Relaxed structures: SiC

In SiC, one Si atom in 16 was replaced by P, Ga or Sb. All runs used one cell of 32 atoms, in which the atoms and the lattice relaxed.

P substituting for Si in SiC (F-43m), 1 in 16, relaxed in PBEsol (VASP):
{"group": "I-43m", "cell": {"a": 8.695}, "sites": [["C", "8c", 0.1207, 0.1207, 0.8793], ["C", "24g", 0.1248, 0.3743, 0.6257], ["P", "2a", 0, 0, 0], ["Si", "6b", 0, 0, 0.5], ["Si", "24g", 0.0018, 0.2501, 0.2501]]}

Ga substituting for Si in SiC (F-43m), 1 in 16, relaxed in PBEsol (VASP):
{"group": "I-43m", "cell": {"a": 8.752}, "sites": [["C", "8c", 0.1318, 0.1318, 0.8682], ["C", "24g", 0.124, 0.124, 0.3748], ["Ga", "2a", 0, 0, 0], ["Si", "6b", 0, 0, 0.5], ["Si", "24g", 0.0009, 0.2505, 0.7495]]}

Sb substituting for Si in SiC (F-43m), 1 in 16, spin-polarized, relaxed in PBEsol (VASP):
{"group": "I-43m", "cell": {"a": 8.794}, "sites": [["C", "8c", 0.1368, 0.1368, 0.8632], ["C", "24g", 0.1234, 0.1234, 0.3744], ["Sb", "2a", 0, 0, 0], ["Si", "6b", 0, 0, 0.5], ["Si", "24g", 0.0003, 0.2539, 0.2539]]}
